Relaxed structures: MgZn3O4

Films of MgZn3O4 with (11-20) faces were cut to different thicknesses. Each has the bulk's composition, and bare surfaces. The in-plane lattice was held at the bulk's, and all atoms relaxed.

The (11-20) surface of MgZn3O4 (P3m1), 4.9 Å film, relaxed in PBEsol (VASP):
24
Lattice="10.3651 0 0 0 5.6314 0 0 0 16.2512" pbc="T T F"
O 0.71 2.758 6.499
O 5.8 2.784 6.48
O 3.233 4.726 6.522
O 8.442 4.76 6.489
Mg 2.592 2.931 6.591
Zn 7.64 3.075 6.707
Zn 10.274 4.427 6.716
Zn 5.066 4.514 6.721
Mg 2.617 0.039 8.126
Zn 7.867 0.073 8.126
Zn 0.063 1.849 8.126
Zn 5.218 1.845 8.126
O 3.24 1.902 8.126
O 8.425 1.95 8.126
O 0.644 5.602 8.126
O 5.873 5.626 8.126
Zn 7.64 3.075 9.544
Zn 10.274 4.427 9.535
Zn 5.066 4.514 9.531
Mg 2.592 2.931 9.661
O 3.233 4.726 9.729
O 0.71 2.758 9.752
O 5.8 2.784 9.771
O 8.442 4.76 9.762

The (11-20) surface of MgZn3O4 (P3m1), 6.5 Å film, relaxed in PBEsol (VASP):
32
Lattice="10.3651 0 0 0 5.6314 0 0 0 17.8768" pbc="T T F"
O 0.701 2.776 6.469
O 5.795 2.794 6.463
O 3.232 4.716 6.528
O 8.445 4.729 6.502
Mg 2.581 2.933 6.582
Zn 7.629 3.058 6.762
Zn 10.276 4.436 6.807
Zn 5.06 4.509 6.785
Zn 0.036 1.837 8.018
Mg 2.625 0.035 8.1
Zn 7.824 0.057 8.062
O 3.217 1.909 8.111
Zn 5.19 1.853 8.056
O 8.418 1.924 8.127
O 5.839 0 8.158
O 0.651 5.608 8.164
O 0.651 2.793 9.712
O 5.839 2.816 9.719
O 8.418 4.74 9.75
Mg 2.625 2.85 9.777
Zn 7.824 2.873 9.815
O 3.217 4.725 9.765
Zn 5.19 4.669 9.821
Zn 0.036 4.653 9.859
Zn 7.629 0.242 11.115
Zn 10.276 1.62 11.07
Zn 5.06 1.693 11.091
Mg 2.581 0.117 11.295
O 3.232 1.9 11.348
O 8.445 1.914 11.375
O 0.701 5.591 11.407
O 5.795 5.61 11.413

The (11-20) surface of MgZn3O4 (P3m1), 8.1 Å film, relaxed in PBEsol (VASP):
40
Lattice="10.3651 0 0 0 5.6314 0 0 0 19.5025" pbc="T T F"
O 0.695 2.773 6.492
O 5.79 2.786 6.476
O 3.226 4.707 6.511
O 8.43 4.729 6.5
Mg 2.577 2.922 6.578
Zn 7.625 3.052 6.752
Zn 10.263 4.436 6.771
Zn 5.055 4.506 6.758
Mg 2.623 0.025 8.088
O 5.835 0.006 8.127
Zn 7.821 0.044 8.085
Zn 0.043 1.861 8.077
O 3.214 1.896 8.105
Zn 5.19 1.863 8.093
O 8.416 1.912 8.12
O 0.65 5.619 8.128
O 0.653 2.793 9.751
Mg 2.643 2.835 9.751
O 5.8 2.809 9.751
Zn 7.795 2.848 9.751
Zn 0.02 4.669 9.751
O 3.208 4.729 9.751
Zn 5.187 4.696 9.751
O 8.4 4.729 9.751
Mg 2.623 0.025 11.414
O 5.835 0.006 11.375
Zn 7.821 0.044 11.418
Zn 0.043 1.861 11.426
O 3.214 1.896 11.397
Zn 5.19 1.863 11.409
O 8.416 1.912 11.383
O 0.65 5.619 11.375
Zn 10.263 4.436 12.731
Zn 5.055 4.506 12.744
Zn 7.625 3.052 12.75
Mg 2.577 2.922 12.924
O 0.695 2.773 13.01
O 5.79 2.786 13.026
O 3.226 4.707 12.991
O 8.43 4.729 13.003
